Crystal record: YInCu2O4 (P-6m2)

YInCu2O4 was derived from YCuO2 (P63/mmc) by making a 2 + 2 superlattice of Y and In (0001) planes.

VASP relaxed the cell in PBEsol, with PBE PAW potentials (O, Cu, Y_sv, In_d), a 520 eV cutoff, Gaussian smearing of 0.02 eV. That geometry also served for the hybrid HSE06 (VASP).

Computing times, on virtual CPUs of a shared Intel Xeon server
Method | k-points | One run
PBEsol (VASP) | 9×9×1 | 5.2 min on 1 CPU
HSE06 (VASP) | 5×5×1 | 11 min on 16 CPUs
M06-SX (VASP) | 5×5×1 | 11 min on 16 CPUs
One run is the wall time to compute the 16-atom cell from scratch, at fixed geometry with those k-points, plus any analysis of its bands, orbitals and charges, which differs between methods.

For the thermal conductivity, force constants were fitted to randomly displaced supercells, with k-meshes of their own, for the phonons' Boltzmann equation with three-phonon, four-phonon and isotope scattering. The crystal is perfect, ordered and at its 0 K volume, and conduction and scattering by electrons are left out. With PBEsol, half of about 90 measured crystals came within a fifth and nine in ten within a factor of 1.7, not counting the softest and most anharmonic, for which no value is given. Heat that tunnels between modes is added, by Wigner's formula. Where vibrations are sensitive to thermal motion, as here, PBEsol has typically come out a sixth too low. A random alloy can conduct several times less than an ordered one, and tens of times less if its masses differ widely.

Property | PBEsol | HSE06
Band gap (eV) | 0.48 | 1.79
Formation energy (eV/atom) | −1.805 | n/a
Volume per atom (Å³) | 14.42 | n/a
Mean lattice thermal conductivity at 300 K (W/(m K)) | 8.0 | n/a

In PBEsol the gap is indirect; the valence edge is mainly Cu d; the conduction edge is mainly Cu d, In s and O s.

At 0 K, PBEsol finds no imaginary vibration at the zone centre, though the machine-learned potential PET-OMAD-S+D3(BJ) finds it unstable, with imaginary vibration at the zone centre (down to 38i cm⁻¹).

The crystal is hexagonal, P-6m2 (No. 187), with a = 3.421 Å, c = 22.776 Å. Its sites are O 2i (2/3, 1/3, 0.0798), 2i (2/3, 1/3, 0.4206), 2h (1/3, 2/3, 0.3274), 2h (1/3, 2/3, 0.1681); Cu 1e (2/3, 1/3, 0), 1f (2/3, 1/3, 1/2), 2h (1/3, 2/3, 0.2481); In 2g (0, 0, 0.1239); Y 2g (0, 0, 0.3740).